Crystal record: Zn2Cd2S2TeSe (Fmm2)

Zn2Cd2S2TeSe was built from Cd2SSe (P-4m2; itself made from CdSe by substitution) by replacing 50% of the Se by Te in an ordered pattern, then making a 1 + 1 superlattice of Cd and Zn (001) planes.

How was it computed?
Structure relaxed by PBEsol in the program VASP. Also run on that structure: the hybrid HSE06@PBE (GPAW). Relaxed separately: the machine-learned potential PET-OMAD-S.

Computing times, on virtual CPUs of a shared server
Method | k-points | One run
PBEsol (VASP) | 5×5×5 | not given
GLLB-SC (GPAW) | 5×5×5 | 2.4 min on 2 CPUs
HSE06@PBE (GPAW) | 3×3×3 | 4.1 min on 2 CPUs
PET-OMAD-S | n/a | under 1 s on 1 CPU
One run is the wall time to compute the 8-atom cell from scratch, at fixed geometry with those k-points, plus any analysis of its bands, orbitals and charges, which differs between methods.

Spin-orbit coupling is left out of the properties listed below, though the crystal holds Te. The formation energy's elemental references include the S8 molecule.

Where are the atoms?
The crystal is orthorhombic (Fmm2). Its primitive cell in POSCAR format:
Zn2Cd2S2TeSe
1.0
5.8076 -0.0572 0
-0.0572 5.8076 0
2.8752 2.8752 5.8793
S Te Se Zn Cd
2 1 1 2 2
Direct
0.5108 0.0108 0.9783
0.0108 0.5108 0.9783
0.7381 0.7381 0.5237
0.2362 0.2362 0.5277
0.8762 0.3543 0.7695
0.3543 0.8762 0.7695
0.1478 0.1478 0.2265
0.6257 0.6257 0.2265

What does the calculation predict?
Method | Band gap (eV) | Formation energy (eV/atom) | Volume per atom (Å³) | Bulk modulus (GPa)
PBEsol | 0.70 | −0.566 | 24.78 | n/a
HSE06@PBE | 1.64 | n/a | n/a | n/a
PET-OMAD-S | n/a | −0.577 | 24.74 | 57

In PBEsol the gap is direct in this ordered cell; the valence edge is mainly Se p and Te p; the conduction edge is mainly Zn s, Cd s and S s.

What is known of its stability?
At 0 K, PET-OMAD-S finds no imaginary vibration in a supercell of 64 atoms.